Relaxed structures: GaBAsSb

Films of GaBAsSb with (11-20) faces were cut to different thicknesses. Each has the bulk's composition, and bare surfaces. Indices refer to the conventional cell of the ordered crystal (R3m). The in-plane lattice was held at the bulk's, and all atoms relaxed.

The (11-20) surface of GaBAsSb (R3m), 3.8 Å film, relaxed in PBEsol (VASP):
8
Lattice="6.7316 -0.0017 0 -2.1873 6.2784 0 0 0 14.9213" pbc="T T F"
As 0.762 3.954 6.17
Sb 5.653 0.985 6.424
B -0.814 3.114 7.096
Ga 1.258 6.07 7.265
Ga 2.351 2.931 7.656
B -1.907 6.254 7.825
Sb 4.56 4.124 8.497
As 1.855 0.815 8.751
